Relaxed structures: Ga2AlNAs2

In Ga2AlNAs2, every Al atom was replaced by B, In or Sb. Each began in the structure of Ga2AlNAs2, and the atoms and the lattice relaxed within its symmetry.

Ga2AlNAs2 (P3m1), unstable to distortion according to a learned potential, relaxed in vdW-DF2 (VASP) (doubtful: the result may have an error that comes from the set-up or the analysis):
{"group": "P3m1", "cell": {"a": 3.905, "c": 19.152}, "sites": [["Al", "1b", "1/3", "2/3", 0.0113], ["Al", "1c", "2/3", "1/3", 0.5069], ["As", "1b", "1/3", "2/3", 0.4581], ["As", "1c", "2/3", "1/3", 0.2747], ["As", "1c", "2/3", "1/3", 0.6383], ["As", "1c", "2/3", "1/3", 0.961], ["Ga", "1b", "1/3", "2/3", 0.325], ["Ga", "1b", "1/3", "2/3", 0.6937], ["Ga", "1c", "2/3", "1/3", 0.141], ["Ga", "1c", "2/3", "1/3", 0.8289], ["N", "1b", "1/3", "2/3", 0.1109], ["N", "1b", "1/3", "2/3", 0.7981]]}

Ga2BNAs2 (P3m1), relaxed in PBEsol (VASP) (doubtful: the result may have an error that comes from the set-up or the analysis):
{"group": "P3m1", "cell": {"a": 3.497, "c": 17.771}, "sites": [["As", "1b", "1/3", "2/3", 0.4717], ["As", "1c", "2/3", "1/3", 0.2709], ["As", "1c", "2/3", "1/3", 0.6255], ["As", "1c", "2/3", "1/3", 0.9692], ["B", "1b", "1/3", "2/3", 0.0129], ["B", "1c", "2/3", "1/3", 0.509], ["Ga", "1b", "1/3", "2/3", 0.3348], ["Ga", "1b", "1/3", "2/3", 0.6905], ["Ga", "1c", "2/3", "1/3", 0.1328], ["Ga", "1c", "2/3", "1/3", 0.8308], ["N", "1b", "1/3", "2/3", 0.1013], ["N", "1b", "1/3", "2/3", 0.7988]]}

Ga2BNAs2 (P3m1), relaxed in vdW-DF2 (VASP) (doubtful: the result may have an error that comes from the set-up or the analysis):
{"group": "P3m1", "cell": {"a": 3.646, "c": 18.389}, "sites": [["As", "1b", "1/3", "2/3", 0.4721], ["As", "1c", "2/3", "1/3", 0.2725], ["As", "1c", "2/3", "1/3", 0.6257], ["As", "1c", "2/3", "1/3", 0.9698], ["B", "1b", "1/3", "2/3", 0.0137], ["B", "1c", "2/3", "1/3", 0.51], ["Ga", "1b", "1/3", "2/3", 0.3338], ["Ga", "1b", "1/3", "2/3", 0.6891], ["Ga", "1c", "2/3", "1/3", 0.1337], ["Ga", "1c", "2/3", "1/3", 0.8315], ["N", "1b", "1/3", "2/3", 0.099], ["N", "1b", "1/3", "2/3", 0.7971]]}

Ga2InNAs2 (P3m1), unstable to distortion according to a learned potential, relaxed in r2SCAN (VASP) (doubtful: the result may have an error that comes from the set-up or the analysis):
{"group": "P3m1", "cell": {"a": 3.836, "c": 19.328}, "sites": [["As", "1b", "1/3", "2/3", 0.448], ["As", "1c", "2/3", "1/3", 0.276], ["As", "1c", "2/3", "1/3", 0.6461], ["As", "1c", "2/3", "1/3", 0.9478], ["Ga", "1b", "1/3", "2/3", 0.3218], ["Ga", "1b", "1/3", "2/3", 0.6952], ["Ga", "1c", "2/3", "1/3", 0.1482], ["Ga", "1c", "2/3", "1/3", 0.821], ["In", "1b", "1/3", "2/3", 0.0121], ["In", "1c", "2/3", "1/3", 0.5118], ["N", "1b", "1/3", "2/3", 0.1238], ["N", "1b", "1/3", "2/3", 0.7961]]}

Ga2InNAs2 (P3m1), unstable to distortion according to a learned potential, relaxed in PBEsol (VASP) (doubtful: the result may have an error that comes from the set-up or the analysis):
{"group": "P3m1", "cell": {"a": 3.817, "c": 19.349}, "sites": [["As", "1b", "1/3", "2/3", 0.4479], ["As", "1c", "2/3", "1/3", 0.2754], ["As", "1c", "2/3", "1/3", 0.6464], ["As", "1c", "2/3", "1/3", 0.9474], ["Ga", "1b", "1/3", "2/3", 0.3218], ["Ga", "1b", "1/3", "2/3", 0.696], ["Ga", "1c", "2/3", "1/3", 0.1472], ["Ga", "1c", "2/3", "1/3", 0.8201], ["In", "1b", "1/3", "2/3", 0.0127], ["In", "1c", "2/3", "1/3", 0.5127], ["N", "1b", "1/3", "2/3", 0.124], ["N", "1b", "1/3", "2/3", 0.7965]]}

Ga2InNAs2 (P3m1), unstable to distortion according to a learned potential, relaxed in vdW-DF2 (VASP) (doubtful: the result may have an error that comes from the set-up or the analysis):
{"group": "P3m1", "cell": {"a": 4.014, "c": 20.158}, "sites": [["As", "1b", "1/3", "2/3", 0.4492], ["As", "1c", "2/3", "1/3", 0.2771], ["As", "1c", "2/3", "1/3", 0.646], ["As", "1c", "2/3", "1/3", 0.9489], ["Ga", "1b", "1/3", "2/3", 0.322], ["Ga", "1b", "1/3", "2/3", 0.6945], ["Ga", "1c", "2/3", "1/3", 0.1482], ["Ga", "1c", "2/3", "1/3", 0.8211], ["In", "1b", "1/3", "2/3", 0.0122], ["In", "1c", "2/3", "1/3", 0.5117], ["N", "1b", "1/3", "2/3", 0.1227], ["N", "1b", "1/3", "2/3", 0.7944]]}

Ga2SbNAs2 (P3m1), unstable to distortion according to a learned potential, relaxed in PBEsol (VASP) (doubtful: the result may have an error that comes from the set-up or the analysis):
{"group": "P3m1", "cell": {"a": 3.294, "c": 24.163}, "sites": [["As", "1b", "1/3", "2/3", 0.4248], ["As", "1c", "2/3", "1/3", 0.2607], ["As", "1c", "2/3", "1/3", 0.6477], ["As", "1c", "2/3", "1/3", 0.918], ["Ga", "1b", "1/3", "2/3", 0.324], ["Ga", "1b", "1/3", "2/3", 0.7095], ["Ga", "1c", "2/3", "1/3", 0.1557], ["Ga", "1c", "2/3", "1/3", 0.8168], ["N", "1b", "1/3", "2/3", 0.1326], ["N", "1b", "1/3", "2/3", 0.7883], ["Sb", "1b", "1/3", "2/3", 0.0401], ["Sb", "1c", "2/3", "1/3", 0.5298]]}

Ga2SbNAs2 (P3m1), unstable to distortion according to a learned potential, relaxed in vdW-DF2 (VASP) (doubtful: the result may have an error that comes from the set-up or the analysis):
{"group": "P3m1", "cell": {"a": 3.549, "c": 25.444}, "sites": [["As", "1b", "1/3", "2/3", 0.4145], ["As", "1c", "2/3", "1/3", 0.2619], ["As", "1c", "2/3", "1/3", 0.6543], ["As", "1c", "2/3", "1/3", 0.9112], ["Ga", "1b", "1/3", "2/3", 0.3171], ["Ga", "1b", "1/3", "2/3", 0.7067], ["Ga", "1c", "2/3", "1/3", 0.1587], ["Ga", "1c", "2/3", "1/3", 0.8121], ["N", "1b", "1/3", "2/3", 0.1347], ["N", "1b", "1/3", "2/3", 0.7837], ["Sb", "1b", "1/3", "2/3", 0.0462], ["Sb", "1c", "2/3", "1/3", 0.5469]]}

Ga2SbNAs2 (P3m1), held on the lattice of Ga2AlNAs2, relaxed in r2SCAN (VASP) (doubtful: the result may have an error that comes from the set-up or the analysis):
{"group": "P3m1", "cell": {"a": 3.752, "c": 18.49}, "sites": [["As", "1b", "1/3", "2/3", 0.4354], ["As", "1c", "2/3", "1/3", 0.2692], ["As", "1c", "2/3", "1/3", 0.6643], ["As", "1c", "2/3", "1/3", 0.9396], ["Ga", "1b", "1/3", "2/3", 0.3092], ["Ga", "1b", "1/3", "2/3", 0.7077], ["Ga", "1c", "2/3", "1/3", 0.1429], ["Ga", "1c", "2/3", "1/3", 0.8097], ["N", "1b", "1/3", "2/3", 0.1273], ["N", "1b", "1/3", "2/3", 0.8117], ["Sb", "1b", "1/3", "2/3", 0.0165], ["Sb", "1c", "2/3", "1/3", 0.5145]]}

Ga2SbNAs2 (P3m1), held on the lattice of Ga2AlNAs2, relaxed in PBEsol (VASP) (doubtful: the result may have an error that comes from the set-up or the analysis):
{"group": "P3m1", "cell": {"a": 3.742, "c": 18.529}, "sites": [["As", "1b", "1/3", "2/3", 0.4356], ["As", "1c", "2/3", "1/3", 0.2687], ["As", "1c", "2/3", "1/3", 0.6628], ["As", "1c", "2/3", "1/3", 0.9392], ["Ga", "1b", "1/3", "2/3", 0.3094], ["Ga", "1b", "1/3", "2/3", 0.7084], ["Ga", "1c", "2/3", "1/3", 0.1421], ["Ga", "1c", "2/3", "1/3", 0.8093], ["N", "1b", "1/3", "2/3", 0.128], ["N", "1b", "1/3", "2/3", 0.8124], ["Sb", "1b", "1/3", "2/3", 0.0168], ["Sb", "1c", "2/3", "1/3", 0.5153]]}

Ga2SbNAs2 (P3m1), held on the lattice of Ga2AlNAs2, relaxed in vdW-DF2 (VASP) (doubtful: the result may have an error that comes from the set-up or the analysis):
{"group": "P3m1", "cell": {"a": 3.905, "c": 19.153}, "sites": [["As", "1b", "1/3", "2/3", 0.4377], ["As", "1c", "2/3", "1/3", 0.2718], ["As", "1c", "2/3", "1/3", 0.6627], ["As", "1c", "2/3", "1/3", 0.9397], ["Ga", "1b", "1/3", "2/3", 0.3107], ["Ga", "1b", "1/3", "2/3", 0.7052], ["Ga", "1c", "2/3", "1/3", 0.1451], ["Ga", "1c", "2/3", "1/3", 0.8097], ["N", "1b", "1/3", "2/3", 0.1268], ["N", "1b", "1/3", "2/3", 0.8081], ["Sb", "1b", "1/3", "2/3", 0.0158], ["Sb", "1c", "2/3", "1/3", 0.5146]]}
